Relaxed structures: CaPb2

In CaPb2, every Pb atom was replaced by Al, Si or Ge. Each began in the structure of CaPb2, and the atoms and the lattice relaxed within its symmetry.

CaPb2 (R-3m), relaxed in PBEsol+D3 (GPAW):
{"group": "R-3m", "cell": {"a": 4.567, "c": 15.985}, "sites": [["Ca", "3a", 0, 0, 0], ["Pb", "6c", 0, 0, 0.2132]]}

CaPb2 (R-3m), relaxed in LAK (VASP):
{"group": "R-3m", "cell": {"a": 4.864, "c": 16.112}, "sites": [["Ca", "3a", 0, 0, 0], ["Pb", "6c", 0, 0, 0.2145]]}

CaPb2 (R-3m), relaxed in TM (VASP):
{"group": "R-3m", "cell": {"a": 4.616, "c": 16.14}, "sites": [["Ca", "3a", 0, 0, 0], ["Pb", "6c", 0, 0, 0.2133]]}

CaPb2 (R-3m), relaxed in LDA (SIESTA):
{"group": "R-3m", "cell": {"a": 4.591, "c": 15.705}, "sites": [["Ca", "3a", 0, 0, 0], ["Pb", "6c", 0, 0, 0.2147]]}

CaAl2 (R-3m), unstable to distortion according to a learned potential, relaxed in PBEsol (VASP):
{"group": "R-3m", "cell": {"a": 3.436, "c": 20.61}, "sites": [["Al", "6c", 0, 0, 0.2132], ["Ca", "3a", 0, 0, 0]]}

CaAl2 (R-3m), unstable to distortion according to a learned potential, relaxed in PBEsol+D3 (GPAW) (doubtful: it relaxed to a cell whose proportions differ from the given one's by over 8%):
{"group": "R-3m", "cell": {"a": 3.337, "c": 20.88}, "sites": [["Al", "6c", 0, 0, 0.2142], ["Ca", "3a", 0, 0, 0]]}

CaAl2 (R-3m), unstable to distortion according to a learned potential, relaxed in LAK (VASP):
{"group": "R-3m", "cell": {"a": 3.516, "c": 20.421}, "sites": [["Al", "6c", 0, 0, 0.2116], ["Ca", "3a", 0, 0, 0]]}

CaAl2 (R-3m), unstable to distortion according to a learned potential, relaxed in TM (VASP) (doubtful: it relaxed to a cell whose proportions differ from the given one's by over 8%):
{"group": "R-3m", "cell": {"a": 3.415, "c": 20.626}, "sites": [["Al", "6c", 0, 0, 0.2129], ["Ca", "3a", 0, 0, 0]]}

CaAl2 (R-3m), unstable to distortion according to a learned potential, relaxed in LDA (SIESTA) (doubtful: it relaxed to a cell whose proportions differ from the given one's by over 8%):
{"group": "R-3m", "cell": {"a": 3.345, "c": 20.68}, "sites": [["Al", "6c", 0, 0, 0.2145], ["Ca", "3a", 0, 0, 0]]}

CaSi2 (R-3m), relaxed in r2SCAN (VASP):
{"group": "R-3m", "cell": {"a": 3.837, "c": 15.843}, "sites": [["Ca", "3a", 0, 0, 0], ["Si", "6c", 0, 0, 0.1968]]}

CaSi2 (R-3m), relaxed in PBEsol+D3 (GPAW):
{"group": "R-3m", "cell": {"a": 3.794, "c": 15.559}, "sites": [["Ca", "3a", 0, 0, 0], ["Si", "6c", 0, 0, 0.1979]]}

CaSi2 (R-3m), relaxed in LAK (VASP):
{"group": "R-3m", "cell": {"a": 3.843, "c": 15.85}, "sites": [["Ca", "3a", 0, 0, 0], ["Si", "6c", 0, 0, 0.1965]]}

CaSi2 (R-3m), relaxed in TM (VASP):
{"group": "R-3m", "cell": {"a": 3.8, "c": 15.727}, "sites": [["Ca", "3a", 0, 0, 0], ["Si", "6c", 0, 0, 0.1976]]}

CaSi2 (R-3m), relaxed in LDA (SIESTA):
{"group": "R-3m", "cell": {"a": 3.786, "c": 15.46}, "sites": [["Ca", "3a", 0, 0, 0], ["Si", "6c", 0, 0, 0.1982]]}

CaGe2 (R-3m), relaxed in r2SCAN (VASP):
{"group": "R-3m", "cell": {"a": 3.974, "c": 15.735}, "sites": [["Ca", "3a", 0, 0, 0], ["Ge", "6c", 0, 0, 0.2015]]}

CaGe2 (R-3m), relaxed in PBEsol+D3 (GPAW):
{"group": "R-3m", "cell": {"a": 3.931, "c": 15.473}, "sites": [["Ca", "3a", 0, 0, 0], ["Ge", "6c", 0, 0, 0.2026]]}

CaGe2 (R-3m), relaxed in LAK (VASP):
{"group": "R-3m", "cell": {"a": 4.035, "c": 15.807}, "sites": [["Ca", "3a", 0, 0, 0], ["Ge", "6c", 0, 0, 0.2018]]}

CaGe2 (R-3m), relaxed in TM (VASP):
{"group": "R-3m", "cell": {"a": 3.933, "c": 15.597}, "sites": [["Ca", "3a", 0, 0, 0], ["Ge", "6c", 0, 0, 0.2033]]}

CaGe2 (R-3m), relaxed in LDA (SIESTA):
{"group": "R-3m", "cell": {"a": 3.931, "c": 15.354}, "sites": [["Ca", "3a", 0, 0, 0], ["Ge", "6c", 0, 0, 0.2033]]}
